Relaxed structures: Sr4CuCoN4

Films of Sr4CuCoN4 with (100) faces were cut to different thicknesses. Each has the bulk's composition, and bare surfaces. Indices refer to the conventional cell of the ordered crystal (C2/m). On the tetragonal axes of the simpler crystal in which Co and Cu aren't told apart, (100) is of the type {001}. The in-plane lattice was held at the bulk's, and all atoms relaxed.

Sr4CuCoN4 (C2/m), relaxed in PBEsol (Quantum ESPRESSO):
{"group": "C2/m", "cell": {"a": 12.99, "b": 3.792, "c": 7.5, "beta": 107.25}, "sites": [["Co", "2a", 0, 0, 0], ["Cu", "2c", 0, 0, 0.5], ["N", "4i", 0.1343, 0, 0.0623], ["N", "4i", 0.1471, 0, 0.5778], ["Sr", "4i", 0.1467, 0.5, 0.8162], ["Sr", "4i", 0.1503, 0.5, 0.3333]]}

The (100) surface of Sr4CuCoN4 (C2/m), 6.2 Å film, relaxed in r2SCAN (VASP):
10
Lattice="7.6045 0 0 0 3.8338 0 0 0 16.7291" pbc="T T F"
Sr 3.948 0 6.456
Sr 7.564 0 6.456
N 5.756 1.917 6.526
N 1.954 1.917 6.697
Co 1.954 1.917 8.365
Cu 5.756 1.917 8.365
N 1.954 1.917 10.032
N 5.756 1.917 10.203
Sr 3.948 0 10.273
Sr 7.564 0 10.273

The (100) surface of Sr4CuCoN4 (C2/m), 6.2 Å film, relaxed in PBEsol (Quantum ESPRESSO):
10
Lattice="7.4996 0 0 0 3.792 0 0 0 16.7291" pbc="T T F"
Sr 3.879 0 6.474
Sr 7.473 0 6.474
N 5.676 1.896 6.541
N 1.927 1.896 6.698
Co 1.927 1.896 8.365
Cu 5.676 1.896 8.365
N 1.927 1.896 10.032
N 5.676 1.896 10.188
Sr 3.879 0 10.255
Sr 7.473 0 10.255

The (100) surface of Sr4CuCoN4 (C2/m), 12.4 Å film, relaxed in r2SCAN (VASP):
20
Lattice="7.6045 0 0 0 3.8338 0 0 0 22.9313" pbc="T T F"
Sr 3.944 0 6.415
Sr 7.56 0 6.435
N 5.752 1.917 6.515
N 1.953 1.917 6.642
Co 1.956 1.917 8.308
Cu 5.735 1.917 8.348
N 2.003 1.917 9.979
Sr 3.93 0 10.187
Sr 7.594 0 10.209
N 5.728 1.917 10.193
N 0.132 0 12.739
Sr 1.93 1.917 12.744
Sr 5.87 1.917 12.722
N 3.857 0 12.952
Cu 0.125 0 14.583
Co 3.904 0 14.623
N 3.907 0 16.289
N 0.108 0 16.416
Sr 1.916 1.917 16.516
Sr 5.905 1.917 16.497

The (100) surface of Sr4CuCoN4 (C2/m), 12.4 Å film, relaxed in PBEsol (Quantum ESPRESSO):
20
Lattice="7.4996 0 0 0 3.792 0 0 0 22.9313" pbc="T T F"
Sr 3.878 0 6.466
Sr 7.473 0 6.485
N 5.675 1.896 6.562
N 1.928 1.896 6.668
Co 1.932 1.896 8.332
Cu 5.657 1.896 8.38
N 1.976 1.896 10.002
Sr 0 0 10.219
Sr 3.865 0 10.197
N 5.651 1.896 10.209
N 0.129 0 12.722
Sr 1.914 1.896 12.734
Sr 5.779 1.896 12.713
N 3.803 0 12.93
Cu 0.122 0 14.552
Co 3.847 0 14.599
N 3.851 0 16.263
N 0.104 0 16.369
Sr 5.806 1.896 16.446
Sr 1.902 1.896 16.466

The (100) surface of Sr4CuCoN4 (C2/m), 18.6 Å film, relaxed in r2SCAN (VASP):
30
Lattice="7.6045 0 0 0 3.8338 0 0 0 29.1335" pbc="T T F"
Sr 3.953 0 6.394
Sr 7.57 0 6.414
N 5.76 1.917 6.489
N 1.962 1.917 6.623
Co 1.958 1.917 8.289
Cu 5.745 1.917 8.322
N 2.002 1.917 9.96
Sr 3.933 0 10.157
Sr 7.598 0 10.19
N 5.736 1.917 10.164
N 0.127 0 12.728
Sr 1.926 1.917 12.723
Sr 5.866 1.917 12.69
N 3.854 0 12.898
Cu 0.104 0 14.567
Co 3.907 0 14.567
N 3.96 0 16.235
N 0.082 0 16.406
Sr 1.947 1.917 16.444
Sr 5.887 1.917 16.411
Sr 0.215 0 18.943
Sr 3.88 0 18.977
N 2.077 1.917 18.97
N 5.811 1.917 19.174
Cu 2.068 1.917 20.812
Co 5.855 1.917 20.845
N 5.851 1.917 22.511
N 2.053 1.917 22.644
Sr 0.243 0 22.719
Sr 3.86 0 22.74

The (100) surface of Sr4CuCoN4 (C2/m), 18.6 Å film, relaxed in PBEsol (Quantum ESPRESSO):
30
Lattice="7.4996 0 0 0 3.792 0 0 0 29.1335" pbc="T T F"
Sr 3.892 0 6.457
Sr 7.487 0 6.479
N 5.689 1.896 6.556
N 1.94 1.896 6.665
Co 1.948 1.896 8.329
Cu 5.672 1.896 8.373
N 1.978 1.896 9.999
Sr 0.01 0 10.222
Sr 3.874 0 10.187
N 5.665 1.896 10.202
N 0.127 0 12.741
Sr 1.913 1.896 12.74
Sr 5.778 1.896 12.706
N 3.802 0 12.9
Cu 0.103 0 14.567
Co 3.853 0 14.567
N 3.903 0 16.233
N 0.079 0 16.392
Sr 1.928 1.896 16.427
Sr 5.792 1.896 16.393
Sr 0.195 0 18.911
Sr 3.831 0 18.947
N 2.04 1.896 18.932
N 5.727 1.896 19.135
Cu 2.034 1.896 20.761
Co 5.757 1.896 20.804
N 5.765 1.896 22.468
N 2.016 1.896 22.577
Sr 0.218 0 22.655
Sr 3.813 0 22.676
